Relaxed structures: Co2Cu5

Films of Co2Cu5 with (100) faces were cut to different thicknesses. Each has the bulk's composition, and bare surfaces. Indices refer to the conventional cell of the ordered crystal (Immm). On the cubic axes of the simpler crystal in which Co and Cu aren't told apart, (100) is of the type {110}. The in-plane lattice was held at the bulk's, and all atoms relaxed.

The (100) surface of Co2Cu5 (Immm), 3.7 Å film, spin-polarized, relaxed in r2SCAN:
21
Lattice="17.8014 0 0 0 3.6244 0 0 0 15.454" pbc="T T F"
Cu 1.263 1.812 6.522
Cu 3.767 1.812 6.524
Cu 8.901 1.812 6.538
Cu 14.035 1.812 6.524
Cu 16.538 1.812 6.522
Co 6.33 1.812 6.678
Co 11.471 1.812 6.678
Cu 0 0 7.727
Co 2.512 0 7.727
Cu 4.994 0 7.727
Cu 7.662 0 7.727
Cu 10.14 0 7.727
Cu 12.808 0 7.727
Co 15.289 0 7.727
Co 6.33 1.812 8.776
Co 11.471 1.812 8.776
Cu 1.263 1.812 8.932
Cu 3.767 1.812 8.93
Cu 8.901 1.812 8.916
Cu 14.035 1.812 8.93
Cu 16.538 1.812 8.932

The (100) surface of Co2Cu5 (Immm), 3.7 Å film, spin-polarized, relaxed in PBEsol:
21
Lattice="17.5039 0 0 0 3.6054 0 0 0 15.454" pbc="T T F"
Cu 1.25 1.803 6.532
Cu 3.704 1.803 6.531
Cu 8.752 1.803 6.537
Cu 13.8 1.803 6.531
Cu 16.254 1.803 6.532
Co 6.225 1.803 6.68
Co 11.279 1.803 6.68
Cu 0 0 7.727
Co 2.475 0 7.727
Cu 4.924 0 7.727
Cu 7.52 0 7.727
Cu 9.984 0 7.727
Cu 12.58 0 7.727
Co 15.029 0 7.727
Co 6.225 1.803 8.774
Co 11.279 1.803 8.774
Cu 1.25 1.803 8.922
Cu 3.704 1.803 8.923
Cu 8.752 1.803 8.917
Cu 13.8 1.803 8.923
Cu 16.254 1.803 8.922

The (100) surface of Co2Cu5 (Immm), 4.9 Å film, spin-polarized, relaxed in r2SCAN:
28
Lattice="17.8014 0 0 0 3.6244 0 0 0 16.681" pbc="T T F"
Cu 1.253 1.812 6.583
Cu 3.741 1.812 6.558
Co 6.283 1.812 6.606
Cu 8.901 1.812 6.557
Co 11.518 1.812 6.606
Cu 14.061 1.812 6.558
Cu 16.548 1.812 6.583
Cu 5.041 0 7.647
Cu 7.627 0 7.592
Cu 10.174 0 7.592
Cu 12.76 0 7.647
Cu 0 0 7.661
Co 2.5 0 7.72
Co 15.301 0 7.72
Cu 3.86 1.812 9.034
Co 6.401 1.812 8.961
Cu 8.901 1.812 9.02
Co 11.401 1.812 8.961
Cu 13.942 1.812 9.034
Cu 1.274 1.812 9.089
Cu 16.528 1.812 9.089
Cu 0 0 10.124
Co 2.618 0 10.075
Cu 5.16 0 10.123
Cu 7.648 0 10.098
Cu 10.154 0 10.098
Cu 12.641 0 10.123
Co 15.184 0 10.075

The (100) surface of Co2Cu5 (Immm), 4.9 Å film, spin-polarized, relaxed in PBEsol:
28
Lattice="17.5039 0 0 0 3.6054 0 0 0 16.681" pbc="T T F"
Cu 1.263 1.803 6.576
Cu 3.703 1.803 6.586
Cu 8.752 1.803 6.567
Cu 13.801 1.803 6.586
Cu 16.241 1.803 6.576
Co 6.238 1.803 6.719
Co 11.266 1.803 6.719
Cu 0 0 7.639
Cu 4.961 0 7.632
Cu 7.511 0 7.648
Cu 9.993 0 7.648
Cu 12.543 0 7.632
Co 2.484 0 7.761
Co 15.02 0 7.761
Co 6.268 1.803 8.92
Co 11.236 1.803 8.92
Cu 1.241 1.803 9.033
Cu 3.791 1.803 9.049
Cu 8.752 1.803 9.042
Cu 13.713 1.803 9.049
Cu 16.263 1.803 9.033
Co 2.514 0 9.962
Co 14.99 0 9.962
Cu 0 0 10.114
Cu 5.049 0 10.095
Cu 7.489 0 10.105
Cu 10.015 0 10.105
Cu 12.455 0 10.095

The (100) surface of Co2Cu5 (Immm), 6.1 Å film, spin-polarized, relaxed in r2SCAN:
35
Lattice="17.8014 0 0 0 3.6244 0 0 0 17.9079" pbc="T T F"
Cu 1.255 1.812 6.506
Cu 3.757 1.812 6.505
Cu 8.901 1.812 6.548
Cu 14.045 1.812 6.505
Cu 16.547 1.812 6.506
Co 6.291 1.812 6.621
Co 11.511 1.812 6.621
Cu 7.624 0 7.646
Cu 10.177 0 7.646
Cu 0 0 7.656
Co 2.506 0 7.663
Cu 5.033 0 7.666
Cu 12.768 0 7.666
Co 15.296 0 7.663
Cu 1.269 1.812 8.954
Cu 3.802 1.812 8.954
Co 6.365 1.812 8.954
Cu 8.901 1.812 8.954
Co 11.437 1.812 8.954
Cu 14 1.812 8.954
Cu 16.533 1.812 8.954
Co 2.506 0 10.245
Cu 5.033 0 10.242
Cu 12.768 0 10.242
Co 15.296 0 10.245
Cu 0 0 10.252
Cu 7.624 0 10.262
Cu 10.177 0 10.262
Co 6.291 1.812 11.287
Co 11.511 1.812 11.287
Cu 1.255 1.812 11.402
Cu 3.757 1.812 11.403
Cu 8.901 1.812 11.36
Cu 14.045 1.812 11.403
Cu 16.547 1.812 11.402

The (100) surface of Co2Cu5 (Immm), 6.1 Å film, spin-polarized, relaxed in PBEsol:
35
Lattice="17.5039 0 0 0 3.6054 0 0 0 17.9079" pbc="T T F"
Cu 1.266 1.803 6.543
Cu 8.752 1.803 6.544
Cu 16.238 1.803 6.543
Cu 3.711 1.803 6.55
Cu 13.792 1.803 6.55
Co 6.229 1.803 6.704
Co 11.275 1.803 6.704
Cu 0 0 7.654
Cu 4.969 0 7.673
Cu 7.501 0 7.68
Cu 10.003 0 7.68
Cu 12.534 0 7.673
Co 2.486 0 7.769
Co 15.018 0 7.769
Cu 1.245 1.803 8.954
Cu 3.757 1.803 8.954
Co 6.263 1.803 8.954
Cu 8.752 1.803 8.954
Co 11.241 1.803 8.954
Cu 13.747 1.803 8.954
Cu 16.259 1.803 8.954
Co 2.486 0 10.139
Co 15.018 0 10.139
Cu 4.969 0 10.235
Cu 7.501 0 10.228
Cu 10.003 0 10.228
Cu 12.534 0 10.235
Cu 0 0 10.254
Co 6.229 1.803 11.204
Co 11.275 1.803 11.204
Cu 1.266 1.803 11.365
Cu 3.711 1.803 11.358
Cu 8.752 1.803 11.364
Cu 13.792 1.803 11.358
Cu 16.238 1.803 11.365
